Crystal record: Hf4RhCu (Cmmm)

The starting structure is a calculated one from the Open Quantum Materials Database.

r2SCAN: meta-GGA DFT (VASP), gave the structure
PBEsol: plane-wave DFT (VASP), relaxed for itself
PET-MAD-S 1.6: machine-learned potential, relaxed for itself
LDA: plane-wave DFT (GPAW), relaxed for itself

Computing times, on virtual CPUs of a shared Intel Xeon server
Method | k-points | One run
r2SCAN (VASP) | 9×9×8 | not given
PBEsol (VASP) | 9×9×8 | not given
LDA (GPAW) | 9×9×8 | 3.3 min on 8 CPUs
r2SCAN-L (VASP) | 9×9×8 | not given
r2SCAN+rVV10 (VASP) | 9×9×8 | not given
PET-MAD-S 1.6 | n/a | under 1 s on 1 CPU
One run is the wall time to compute the 6-atom cell from scratch, at fixed geometry with those k-points, plus any analysis of its bands, orbitals and charges, which differs between methods.

Optical values are for the mean permittivity over polarisations, from direct transitions, broadened by 0.1 eV or more, and lack excitons, local fields and phonons. They have a k-mesh of their own (14×14×14), which can leave them a few per cent off. Free electrons have Gaussian fillings of 0.2 eV here, and an assumed damping of 0.1 eV. In tests on known metals, the reflectance of orange or red light was typically 5 points off, but up to 30 in coloured ones such as copper and gold. In tests on known crystals, the index and extinction at 193 nm were typically 0.1 off, and at times 0.6. The density of states is a broadened average over interpolated bands, and can be 20% or more from the value at the Fermi level itself.

Property | r2SCAN | PBEsol | PET-MAD-S 1.6 | LDA
Formation energy (eV/atom) | −0.409 | −0.391 | −0.412 | −0.394
Volume per atom (Å³) | 18.46 | 18.05 | 18.53 | 17.63
Reflectance at 589 nm (%) | 55.9 | 60.5 | n/a | n/a
Refractive index at 589 nm | 3.51 | 3.47 | n/a | n/a
Extinction coefficient at 193 nm | 2.33 | 2.35 | n/a | n/a
Bulk modulus (GPa) | n/a | n/a | 125 | n/a
Density of states at E_F (states/eV per atom) | 0.53 | 0.54 | n/a | 0.52

It has no band gap in r2SCAN. In GPAW, PBEsol gives a refractive index at 589 nm of 3.15 (while in VASP it gives 3.47) and an extinction coefficient at 193 nm of 2.14 (while in VASP it gives 2.35).

At 0 K, PET-MAD-S 1.6 finds no imaginary vibration in a supercell of 48 atoms.

The crystal is orthorhombic (Cmmm). Its primitive cell in extended XYZ format, in Å:
6
Lattice="2.2744 -5.348 0 2.2744 5.348 0 0 0 4.552" pbc="T T T"
Cu 2.274 0 2.276
Rh 0 0 0
Hf 2.274 -1.655 0
Hf 2.274 1.655 0
Hf 2.274 -3.682 2.276
Hf 2.274 3.682 2.276